Relaxed structures: AuGa2

In strained AuGa2, one Ga atom in 16 was replaced by Zn, Cd or Sn. All runs used one cell of 24 atoms, in which the atoms and the lattice normal to the strained plane relaxed.

AuGa2 (I4/mmm), under -1% of biaxial strain in the (001) plane, relaxed in PBEsol (GPAW):
{"group": "I4/mmm", "cell": {"a": 4.258, "c": 6.235}, "sites": [["Au", "2a", 0, 0, 0], ["Ga", "4d", 0, 0.5, 0.25]]}

Zn substituting for Ga in AuGa2 (I4/mmm), under -1% of biaxial strain in the (001) plane, 1 in 16, relaxed in PBEsol (GPAW):
{"group": "I-4m2", "cell": {"a": 8.516, "c": 12.406}, "sites": [["Au", "8i", 0, 0.2503, 0.8753], ["Au", "8i", 0, 0.2511, 0.3742], ["Ga", "2a", 0, 0, 0], ["Ga", "2b", 0, 0, 0.5], ["Ga", "2c", 0, 0.5, 0.25], ["Ga", "4e", 0, 0, 0.25], ["Ga", "4f", 0, 0.5, 0.5016], ["Ga", "8g", 0.2494, 0.2494, 0.5], ["Ga", "8h", 0.2475, 0.2525, 0.75], ["Zn", "2d", 0, 0.5, 0.75]]}

Cd substituting for Ga in AuGa2 (I4/mmm), under -1% of biaxial strain in the (001) plane, 1 in 16, relaxed in PBEsol (GPAW):
{"group": "I-4m2", "cell": {"a": 8.516, "c": 12.566}, "sites": [["Au", "8i", 0, 0.2424, 0.878], ["Au", "8i", 0, 0.2516, 0.3752], ["Cd", "2d", 0, 0.5, 0.75], ["Ga", "2a", 0, 0, 0], ["Ga", "2b", 0, 0, 0.5], ["Ga", "2c", 0, 0.5, 0.25], ["Ga", "4e", 0, 0, 0.252], ["Ga", "4f", 0, 0.5, 0.502], ["Ga", "8g", 0.2489, 0.2489, 0.5], ["Ga", "8h", 0.2496, 0.2504, 0.75]]}

Sn substituting for Ga in AuGa2 (I4/mmm), under -1% of biaxial strain in the (001) plane, 1 in 16, relaxed in PBEsol (GPAW):
{"group": "I-4m2", "cell": {"a": 8.516, "c": 12.605}, "sites": [["Au", "8i", 0, 0.243, 0.8774], ["Au", "8i", 0, 0.2493, 0.3762], ["Ga", "2a", 0, 0, 0], ["Ga", "2b", 0, 0, 0.5], ["Ga", "2c", 0, 0.5, 0.25], ["Ga", "4e", 0, 0, 0.2517], ["Ga", "4f", 0, 0.5, 0.0021], ["Ga", "8g", 0.2497, 0.2497, 0.5], ["Ga", "8h", 0.2455, 0.2545, 0.25], ["Sn", "2d", 0, 0.5, 0.75]]}
